Relaxed structures: Ga3AlP4

The amount of Zn in Ga3AlP4 was varied, by putting it in place of one Ga atom (site 1 of 2) in cells of 32 and 16 atoms. In each cell the atoms and the lattice relaxed.

Zn substituting for Ga (site 1 of 2) in Ga3AlP4 (P-4m2), 8.33% Zn, relaxed in PBEsol (VASP):
{"group": "I-4m2", "cell": {"a": 7.675, "c": 21.876}, "sites": [["Al", "2c", 0, 0.5, 0.25], ["Al", "2d", 0, 0.5, 0.75], ["Al", "4e", 0, 0, 0.249], ["Ga", "2b", 0, 0, 0.5], ["Ga", "4f", 0, 0.5, 0.001], ["Ga", "16j", 0.2483, 0.2514, 0.1242], ["P", "8i", 0, 0.248, 0.0621], ["P", "8i", 0, 0.2487, 0.3123], ["P", "8i", 0, 0.2505, 0.5621], ["P", "8i", 0, 0.2508, 0.8135], ["Zn", "2a", 0, 0, 0]]}

Zn substituting for Ga (site 1 of 2) in Ga3AlP4 (P-4m2), 16.7% Zn, relaxed in PBEsol (VASP):
{"group": "I-42m", "cell": {"a": 5.432, "c": 21.779}, "sites": [["Al", "4e", 0, 0, 0.2505], ["Ga", "2b", 0, 0, 0.5], ["Ga", "8h", 0, 0.5, 0.1236], ["P", "8i", 0.2486, 0.2486, 0.0617], ["P", "8i", 0.2489, 0.2489, 0.8131], ["Zn", "2a", 0, 0, 0]]}
